Relaxed structures: Y2ScAs2

In Y2ScAs2, one As atom in 12 was replaced by Al, P or Sb. All runs used one cell of 30 atoms, in which the atoms and the lattice relaxed.

Y2ScAs2 (P4/mbm), relaxed in HSEsol:
{"group": "P4/mbm", "cell": {"a": 7.46, "c": 3.947}, "sites": [["As", "4h", 0.1525, 0.3475, 0.5], ["Sc", "2b", 0, 0, 0.5], ["Y", "4g", 0.156, 0.656, 0]]}

Al substituting for As in Y2ScAs2 (P4/mbm), 1 in 12, relaxed in r2SCAN:
{"group": "Amm2", "cell": {"a": 12.098, "b": 10.728, "c": 10.59}, "sites": [["Al", "2a", 0, 0, 0.8597], ["As", "2a", 0, 0, 0.1409], ["As", "4c", 0.3339, 0, 0.1546], ["As", "4c", 0.3354, 0, 0.8457], ["As", "4d", 0, 0.1537, 0.5004], ["As", "8f", 0.3352, 0.1528, 0.4995], ["Sc", "4d", 0, 0.2494, 0.7504], ["Sc", "8f", 0.336, 0.2496, 0.2494], ["Y", "2b", 0.5, 0, 0.3438], ["Y", "2b", 0.5, 0, 0.6556], ["Y", "4c", 0.1638, 0, 0.66], ["Y", "4c", 0.1641, 0, 0.342], ["Y", "4e", 0.5, 0.1558, 0.9988], ["Y", "8f", 0.1702, 0.1594, 0.0001]]}

Al substituting for As in Y2ScAs2 (P4/mbm), 1 in 12, relaxed in PBEsol:
{"group": "Amm2", "cell": {"a": 11.979, "b": 10.581, "c": 10.435}, "sites": [["Al", "2a", 0, 0, 0.8628], ["As", "2a", 0, 0, 0.1361], ["As", "4c", 0.334, 0, 0.1514], ["As", "4c", 0.3347, 0, 0.8492], ["As", "4d", 0, 0.1509, 0.5007], ["As", "8f", 0.3353, 0.1492, 0.4997], ["Sc", "4d", 0, 0.2493, 0.2502], ["Sc", "8f", 0.3359, 0.2496, 0.2495], ["Y", "2b", 0.5, 0, 0.343], ["Y", "2b", 0.5, 0, 0.6571], ["Y", "4c", 0.164, 0, 0.3407], ["Y", "4c", 0.1645, 0, 0.66], ["Y", "4e", 0.5, 0.157, 0.999], ["Y", "8f", 0.1711, 0.1611, 0.0006]]}

P substituting for As in Y2ScAs2 (P4/mbm), 1 in 12, relaxed in r2SCAN:
{"group": "Amm2", "cell": {"a": 11.944, "b": 10.66, "c": 10.655}, "sites": [["As", "2a", 0, 0, 0.1536], ["As", "4c", 0.3327, 0, 0.1538], ["As", "4c", 0.3335, 0, 0.846], ["As", "4d", 0, 0.1539, 0.5001], ["As", "8f", 0.3326, 0.1542, 0.5001], ["P", "2a", 0, 0, 0.8444], ["Sc", "4d", 0, 0.2476, 0.7512], ["Sc", "8f", 0.3324, 0.25, 0.2499], ["Y", "2b", 0.5, 0, 0.3438], ["Y", "2b", 0.5, 0, 0.6554], ["Y", "4c", 0.1644, 0, 0.6585], ["Y", "4c", 0.1663, 0, 0.3449], ["Y", "4e", 0.5, 0.1561, 0], ["Y", "8f", 0.1652, 0.1546, 0.9984]]}

P substituting for As in Y2ScAs2 (P4/mbm), 1 in 12, relaxed in PBEsol:
{"group": "Amm2", "cell": {"a": 11.824, "b": 10.513, "c": 10.51}, "sites": [["As", "2a", 0, 0, 0.151], ["As", "4c", 0.3327, 0, 0.1509], ["As", "4c", 0.3336, 0, 0.8488], ["As", "4d", 0, 0.151, 0.5001], ["As", "8f", 0.3324, 0.1514, 0.5002], ["P", "2a", 0, 0, 0.8475], ["Sc", "4d", 0, 0.2476, 0.7513], ["Sc", "8f", 0.3324, 0.25, 0.2499], ["Y", "2b", 0.5, 0, 0.343], ["Y", "2b", 0.5, 0, 0.6561], ["Y", "4c", 0.1643, 0, 0.6594], ["Y", "4c", 0.1663, 0, 0.3442], ["Y", "4e", 0.5, 0.1569, 0], ["Y", "8f", 0.165, 0.1553, 0.9982]]}

Sb substituting for As in Y2ScAs2 (P4/mbm), 1 in 12, relaxed in r2SCAN:
{"group": "Amm2", "cell": {"a": 12.027, "b": 10.729, "c": 10.73}, "sites": [["As", "2a", 0, 0, 0.1545], ["As", "4c", 0.3333, 0, 0.8459], ["As", "4c", 0.3348, 0, 0.1546], ["As", "4d", 0, 0.1543, 0.4997], ["As", "8f", 0.3354, 0.1536, 0.4995], ["Sb", "2a", 0, 0, 0.8496], ["Sc", "4d", 0, 0.2452, 0.2476], ["Sc", "8f", 0.3355, 0.2498, 0.7503], ["Y", "2b", 0.5, 0, 0.3452], ["Y", "2b", 0.5, 0, 0.6566], ["Y", "4c", 0.1674, 0, 0.3423], ["Y", "4c", 0.1715, 0, 0.6499], ["Y", "4e", 0.5, 0.1551, 0.9998], ["Y", "8f", 0.1704, 0.1586, 0.0038]]}

Sb substituting for As in Y2ScAs2 (P4/mbm), 1 in 12, relaxed in PBEsol:
{"group": "Amm2", "cell": {"a": 11.905, "b": 10.583, "c": 10.581}, "sites": [["As", "2a", 0, 0, 0.1511], ["As", "4c", 0.3331, 0, 0.8489], ["As", "4c", 0.3347, 0, 0.152], ["As", "4d", 0, 0.1516, 0.4997], ["As", "8f", 0.3356, 0.1507, 0.4994], ["Sb", "2a", 0, 0, 0.8519], ["Sc", "4d", 0, 0.2451, 0.2476], ["Sc", "8f", 0.3353, 0.2498, 0.7502], ["Y", "2b", 0.5, 0, 0.3443], ["Y", "2b", 0.5, 0, 0.6574], ["Y", "4c", 0.1672, 0, 0.3417], ["Y", "4c", 0.1714, 0, 0.6507], ["Y", "4e", 0.5, 0.1557, 0.9999], ["Y", "8f", 0.1706, 0.1595, 0.0039]]}

Sb substituting for As in Y2ScAs2 (P4/mbm), 1 in 12, relaxed in HSEsol:
{"group": "Amm2", "cell": {"a": 11.901, "b": 10.602, "c": 10.597}, "sites": [["As", "2a", 0, 0, 0.1529], ["As", "4c", 0.3331, 0, 0.8475], ["As", "4c", 0.3348, 0, 0.1532], ["As", "4d", 0, 0.1528, 0.4998], ["As", "8f", 0.3355, 0.152, 0.4995], ["Sb", "2a", 0, 0, 0.8508], ["Sc", "4d", 0, 0.2452, 0.2476], ["Sc", "8f", 0.3354, 0.2499, 0.7502], ["Y", "2b", 0.5, 0, 0.3451], ["Y", "2b", 0.5, 0, 0.6568], ["Y", "4c", 0.1673, 0, 0.3422], ["Y", "4c", 0.1712, 0, 0.6501], ["Y", "4e", 0.5, 0.1553, 0.9997], ["Y", "8f", 0.1705, 0.1588, 0.0039]]}
